Relaxed structures: Cu4Zn3Al2

Films of Cu4Zn3Al2 with (10-10) faces were cut to different thicknesses. Each has the bulk's composition, and bare surfaces. Indices refer to the conventional cell of the ordered crystal (P-3m1). The in-plane lattice was held at the bulk's, and all atoms relaxed.

Cu4Zn3Al2 (P-3m1), relaxed in PBEsol:
{"group": "P-3m1", "cell": {"a": 4.142, "c": 7.685}, "sites": [["Al", "2d", "1/3", "2/3", 0.7829], ["Cu", "2c", 0, 0, 0.3335], ["Cu", "2d", "1/3", "2/3", 0.1111], ["Zn", "1a", 0, 0, 0], ["Zn", "2d", "1/3", "2/3", 0.4352]]}

The (10-10) surface of Cu4Zn3Al2 (P-3m1), 3.6 Å film, relaxed in r2SCAN:
9
Lattice="4.1532 0 0 0 7.7006 0 0 0 15.3914" pbc="T T F"
Zn 0 3.454 6.523
Al 0 6.061 6.54
Cu 0 0.909 6.598
Zn 2.077 0 7.696
Cu 2.077 2.562 7.701
Cu 2.077 5.139 7.69
Cu 0 6.791 8.794
Al 0 1.639 8.852
Zn 0 4.246 8.868

The (10-10) surface of Cu4Zn3Al2 (P-3m1), 3.6 Å film, relaxed in PBEsol:
9
Lattice="4.1418 0 0 0 7.6853 0 0 0 15.3914" pbc="T T F"
Zn 0 3.468 6.509
Al 0 6.073 6.493
Cu 0 0.941 6.62
Zn 2.071 0 7.696
Cu 2.071 2.553 7.699
Cu 2.071 5.132 7.693
Cu 0 6.744 8.771
Al 0 1.612 8.899
Zn 0 4.217 8.882

The (10-10) surface of Cu4Zn3Al2 (P-3m1), 7.2 Å film, relaxed in r2SCAN (doubtful: the cells may differ in a second way, such as a distortion that only some of them made, so their differences needn't come from the stated change):
18
Lattice="4.1532 0 0 0 7.7006 0 0 0 18.9786" pbc="T T F"
Zn 0 3.206 6.754
Al 0 5.798 6.789
Cu 0 0.673 6.889
Zn 2.077 7.182 7.404
Cu 2.077 1.975 7.486
Cu 2.077 4.552 7.501
Al 0 1.821 9.084
Zn 0 4.5 9.196
Cu 0 7.04 9.15
Cu 2.077 0.661 9.828
Zn 2.077 3.2 9.783
Al 2.077 5.879 9.895
Cu 0 3.149 11.477
Cu 0 5.726 11.493
Zn 0 0.519 11.575
Cu 2.077 7.028 12.089
Al 2.077 1.902 12.189
Zn 2.077 4.494 12.224

The (10-10) surface of Cu4Zn3Al2 (P-3m1), 7.2 Å film, relaxed in PBEsol (doubtful: the cells may differ in a second way, such as a distortion that only some of them made, so their differences needn't come from the stated change):
18
Lattice="4.1418 0 0 0 7.6853 0 0 0 18.9786" pbc="T T F"
Zn 0 3.199 6.755
Al 0 5.79 6.788
Cu 0 0.672 6.897
Zn 2.071 7.169 7.416
Cu 2.071 1.973 7.484
Cu 2.071 4.537 7.506
Al 0 1.817 9.087
Zn 0 4.492 9.197
Cu 0 7.026 9.154
Cu 2.071 0.659 9.824
Zn 2.071 3.193 9.781
Al 2.071 5.868 9.892
Cu 0 3.148 11.473
Cu 0 5.713 11.494
Zn 0 0.516 11.563
Cu 2.071 7.013 12.082
Al 2.071 1.895 12.191
Zn 2.071 4.486 12.224

The (10-10) surface of Cu4Zn3Al2 (P-3m1), 10.8 Å film, relaxed in r2SCAN:
27
Lattice="4.1532 0 0 0 7.7006 0 0 0 22.5657" pbc="T T F"
Zn 0 3.267 6.638
Al 0 5.842 6.639
Cu 0 0.695 6.702
Cu 2.077 2.061 7.423
Zn 2.077 7.255 7.448
Cu 2.077 4.642 7.538
Al 0 1.724 8.867
Zn 0 4.442 9.025
Cu 0 6.928 8.983
Zn 2.077 3.234 9.88
Cu 2.077 0.733 9.961
Al 2.077 5.934 10.086
Cu 0 2.572 11.178
Zn 0 0 11.283
Cu 0 5.129 11.388
Al 2.077 1.767 12.48
Cu 2.077 6.968 12.605
Zn 2.077 4.466 12.686
Zn 0 3.258 13.541
Cu 0 0.773 13.582
Al 0 5.977 13.699
Cu 2.077 3.059 15.028
Zn 2.077 0.445 15.118
Cu 2.077 5.64 15.143
Al 0 1.858 15.927
Zn 0 4.434 15.928
Cu 0 7.005 15.863

The (10-10) surface of Cu4Zn3Al2 (P-3m1), 10.8 Å film, relaxed in PBEsol:
27
Lattice="4.1418 0 0 0 7.6853 0 0 0 22.5657" pbc="T T F"
Zn 0 3.233 6.644
Al 0 5.81 6.644
Cu 0 0.67 6.716
Cu 2.071 2.025 7.416
Cu 2.071 4.593 7.529
Zn 2.071 7.21 7.457
Al 0 1.703 8.873
Zn 0 4.424 9.033
Cu 0 6.901 8.994
Zn 2.071 3.208 9.862
Cu 2.071 0.709 9.953
Al 2.071 5.905 10.098
Cu 0 2.575 11.171
Zn 0 0 11.283
Cu 0 5.11 11.395
Al 2.071 1.78 12.468
Cu 2.071 6.976 12.612
Zn 2.071 4.477 12.703
Zn 0 3.261 13.533
Cu 0 0.785 13.571
Al 0 5.982 13.692
Cu 2.071 3.092 15.036
Zn 2.071 0.475 15.108
Cu 2.071 5.66 15.149
Cu 0 7.016 15.85
Al 0 1.876 15.922
Zn 0 4.452 15.922

The (10-10) surface of Cu4Zn3Al2 (P-3m1), 14.3 Å film, relaxed in r2SCAN (doubtful: the cells may differ in a second way, such as a distortion that only some of them made, so their differences needn't come from the stated change):
36
Lattice="4.1532 0 0 0 7.7006 0 0 0 26.1529" pbc="T T F"
Zn 0 2.653 6.822
Al 0 5.236 6.848
Cu 0 0.107 6.925
Zn 2.077 6.622 7.498
Cu 2.077 1.415 7.597
Cu 2.077 3.992 7.633
Al 0 1.259 9.096
Zn 0 3.935 9.246
Cu 0 6.466 9.179
Zn 2.077 2.629 9.929
Cu 2.077 0.101 9.963
Al 2.077 5.332 9.985
Cu 0 2.558 11.509
Cu 0 5.151 11.53
Zn 0 7.663 11.454
Al 2.077 1.32 12.346
Zn 2.077 3.935 12.31
Cu 2.077 6.459 12.318
Cu 0 1.241 13.835
Zn 0 3.765 13.843
Al 0 6.38 13.807
Cu 2.077 2.549 14.623
Cu 2.077 5.143 14.644
Zn 2.077 0.038 14.699
Al 0 2.369 16.168
Zn 0 5.072 16.224
Cu 0 7.599 16.19
Zn 2.077 3.766 16.907
Cu 2.077 1.234 16.974
Al 2.077 6.441 17.057
Cu 0 3.709 18.519
Cu 0 6.285 18.556
Zn 0 1.079 18.655
Cu 2.077 7.593 19.228
Al 2.077 2.464 19.304
Zn 2.077 5.048 19.331

The (10-10) surface of Cu4Zn3Al2 (P-3m1), 14.3 Å film, relaxed in PBEsol (doubtful: the cells may differ in a second way, such as a distortion that only some of them made, so their differences needn't come from the stated change):
36
Lattice="4.1418 0 0 0 7.6853 0 0 0 26.1529" pbc="T T F"
Zn 0 2.638 6.833
Cu 0 0.1 6.941
Al 0 5.221 6.857
Zn 2.071 6.602 7.513
Cu 2.071 1.405 7.602
Cu 2.071 3.971 7.642
Al 0 1.25 9.107
Cu 0 6.448 9.192
Zn 0 3.922 9.255
Zn 2.071 2.619 9.93
Cu 2.071 0.095 9.965
Al 2.071 5.316 9.992
Cu 0 2.556 11.512
Cu 0 5.138 11.537
Zn 0 7.644 11.458
Al 2.071 1.313 12.343
Zn 2.071 3.924 12.313
Cu 2.071 6.441 12.321
Cu 0 1.244 13.832
Zn 0 3.761 13.84
Al 0 6.372 13.81
Cu 2.071 2.547 14.616
Cu 2.071 5.13 14.641
Zn 2.071 0.042 14.695
Al 0 2.369 16.16
Zn 0 5.067 16.223
Cu 0 7.59 16.188
Zn 2.071 3.763 16.898
Cu 2.071 1.237 16.961
Al 2.071 6.435 17.046
Cu 0 3.715 18.511
Zn 0 1.083 18.64
Cu 0 6.28 18.551
Cu 2.071 7.585 19.211
Al 2.071 2.464 19.296
Zn 2.071 5.048 19.32
